Relaxed structures: Sr3Ge2O7

A uniaxial stress strained Sr3Ge2O7 along [110]. Positive strain is tensile. The atoms and the rest of the lattice relaxed, so that the only stress is the imposed one.

Sr3Ge2O7 (I4/mmm), -3% uniaxial strain along [110], relaxed in r2SCAN (VASP):
{"group": "Fmmm", "cell": {"a": 5.252, "b": 5.427, "c": 20.188}, "sites": [["Ge", "8i", 0, 0, 0.404], ["O", "4b", 0, 0, 0.5], ["O", "8i", 0, 0, 0.3094], ["O", "16j", 0.25, 0.25, 0.0948], ["Sr", "4a", 0, 0, 0], ["Sr", "8i", 0, 0, 0.1845]]}

Sr3Ge2O7 (I4/mmm), -3% uniaxial strain along [110], relaxed in PBEsol (VASP):
{"group": "Fmmm", "cell": {"a": 5.249, "b": 5.426, "c": 20.092}, "sites": [["Ge", "8i", 0, 0, 0.4036], ["O", "4b", 0, 0, 0.5], ["O", "8i", 0, 0, 0.3085], ["O", "16j", 0.25, 0.25, 0.0951], ["Sr", "4a", 0, 0, 0], ["Sr", "8i", 0, 0, 0.1845]]}

Sr3Ge2O7 (I4/mmm), -1.5% uniaxial strain along [110], relaxed in r2SCAN (VASP):
{"group": "Fmmm", "cell": {"a": 5.334, "b": 5.42, "c": 20.085}, "sites": [["Ge", "8i", 0, 0, 0.4041], ["O", "4b", 0, 0, 0.5], ["O", "8i", 0, 0, 0.3094], ["O", "16j", 0.25, 0.25, 0.0948], ["Sr", "4a", 0, 0, 0], ["Sr", "8i", 0, 0, 0.1842]]}

Sr3Ge2O7 (I4/mmm), -1.5% uniaxial strain along [110], relaxed in PBEsol (VASP):
{"group": "Fmmm", "cell": {"a": 5.33, "b": 5.418, "c": 19.986}, "sites": [["Ge", "8i", 0, 0, 0.4036], ["O", "4b", 0, 0, 0.5], ["O", "8i", 0, 0, 0.3085], ["O", "16j", 0.25, 0.25, 0.0951], ["Sr", "4a", 0, 0, 0], ["Sr", "8i", 0, 0, 0.1842]]}

Sr3Ge2O7 (I4/mmm), +1.5% uniaxial strain along [110], relaxed in r2SCAN (VASP):
{"group": "Fmmm", "cell": {"a": 5.411, "b": 5.496, "c": 19.883}, "sites": [["Ge", "8i", 0, 0, 0.404], ["O", "4b", 0, 0, 0.5], ["O", "8i", 0, 0, 0.3093], ["O", "16j", 0.25, 0.25, 0.0947], ["Sr", "4a", 0, 0, 0], ["Sr", "8i", 0, 0, 0.1836]]}

Sr3Ge2O7 (I4/mmm), +1.5% uniaxial strain along [110], relaxed in PBEsol (VASP):
{"group": "Fmmm", "cell": {"a": 5.406, "b": 5.493, "c": 19.791}, "sites": [["Ge", "8i", 0, 0, 0.4036], ["O", "4b", 0, 0, 0.5], ["O", "8i", 0, 0, 0.3085], ["O", "16j", 0.25, 0.25, 0.095], ["Sr", "4a", 0, 0, 0], ["Sr", "8i", 0, 0, 0.1836]]}

Sr3Ge2O7 (I4/mmm), +3% uniaxial strain along [110], relaxed in r2SCAN (VASP):
{"group": "Fmmm", "cell": {"a": 5.408, "b": 5.577, "c": 19.787}, "sites": [["Ge", "8i", 0, 0, 0.404], ["O", "4b", 0, 0, 0.5], ["O", "8i", 0, 0, 0.3093], ["O", "16j", 0.25, 0.25, 0.0947], ["Sr", "4a", 0, 0, 0], ["Sr", "8i", 0, 0, 0.1833]]}

Sr3Ge2O7 (I4/mmm), +3% uniaxial strain along [110], relaxed in PBEsol (VASP):
{"group": "Fmmm", "cell": {"a": 5.402, "b": 5.574, "c": 19.698}, "sites": [["Ge", "8i", 0, 0, 0.4036], ["O", "4b", 0, 0, 0.5], ["O", "8i", 0, 0, 0.3084], ["O", "16j", 0.25, 0.25, 0.095], ["Sr", "4a", 0, 0, 0], ["Sr", "8i", 0, 0, 0.1833]]}

Sr3Ge2O7 (I4/mmm), +3% uniaxial strain along [110], other dimensions held, relaxed in r2SCAN (VASP):
{"group": "Fmmm", "cell": {"a": 5.415, "b": 5.577, "c": 19.982}, "sites": [["Ge", "8i", 0, 0, 0.4042], ["O", "4b", 0, 0, 0.5], ["O", "8i", 0, 0, 0.3099], ["O", "16j", 0.25, 0.25, 0.0946], ["Sr", "4a", 0, 0, 0], ["Sr", "8i", 0, 0, 0.1831]]}

Sr3Ge2O7 (I4/mmm), +3% uniaxial strain along [110], other dimensions held, relaxed in PBEsol (VASP):
{"group": "Fmmm", "cell": {"a": 5.411, "b": 5.574, "c": 19.886}, "sites": [["Ge", "8i", 0, 0, 0.4037], ["O", "4b", 0, 0, 0.5], ["O", "8i", 0, 0, 0.3089], ["O", "16j", 0.25, 0.25, 0.0949], ["Sr", "4a", 0, 0, 0], ["Sr", "8i", 0, 0, 0.1831]]}
